Relaxed structures: GeSi3O8

Shear strain was applied to GeSi3O8 between [010] and [001]. The strain is the decrease of the right angle between them, in hundredths of a radian. Indices refer to the conventional cell of the ordered crystal (Immm). On the tetragonal axes of the simpler crystal in which Si and Ge aren't told apart, [001] is of the type <110> and [010] is of the type <110>. Only the atoms relaxed in the strained cells.

GeSi3O8 (Immm), relaxed in PBE (GPAW):
{"group": "Immm", "cell": {"a": 5.515, "b": 6.071, "c": 6.119}, "sites": [["Ge", "2b", 0, 0.5, 0.5], ["O", "4i", 0, 0, 0.31], ["O", "4j", 0, 0.5, 0.1874], ["O", "8n", 0.2384, 0.1974, 0], ["Si", "2a", 0, 0, 0], ["Si", "4f", 0.2493, 0.5, 0]]}

GeSi3O8 (Immm), +1.5% shear strain between [010] and [001], relaxed in PBE (GPAW):
{"group": "C2/m", "cell": {"a": 8.555, "b": 5.515, "c": 6.068, "beta": 134.31}, "sites": [["Ge", "2b", 0, 0.5, 0], ["O", "4i", 0.1874, 0, 0.6839], ["O", "4i", 0.19, 0.5, 0.6876], ["O", "8j", 0.0029, 0.2383, 0.8055], ["Si", "2a", 0, 0, 0], ["Si", "4h", 0, 0.2493, 0.5]]}

GeSi3O8 (Immm), +3% shear strain between [010] and [001], relaxed in PBE (GPAW):
{"group": "C2/m", "cell": {"a": 8.49, "b": 5.515, "c": 6.068, "beta": 133.88}, "sites": [["Ge", "2b", 0, 0.5, 0], ["O", "4i", 0.1875, 0, 0.6806], ["O", "4i", 0.1901, 0.5, 0.6852], ["O", "8j", 0.0057, 0.2383, 0.8082], ["Si", "2a", 0, 0, 0], ["Si", "4h", 0, 0.2493, 0.5]]}

GeSi3O8 (Immm), +4.5% shear strain between [010] and [001], relaxed in PBE (GPAW):
{"group": "C2/m", "cell": {"a": 8.425, "b": 5.515, "c": 6.069, "beta": 133.44}, "sites": [["Ge", "2b", 0, 0.5, 0], ["O", "4i", 0.1876, 0, 0.6774], ["O", "4i", 0.1901, 0.5, 0.683], ["O", "8j", 0.0083, 0.2383, 0.8108], ["Si", "2a", 0, 0, 0], ["Si", "4h", 0, 0.2493, 0.5]]}
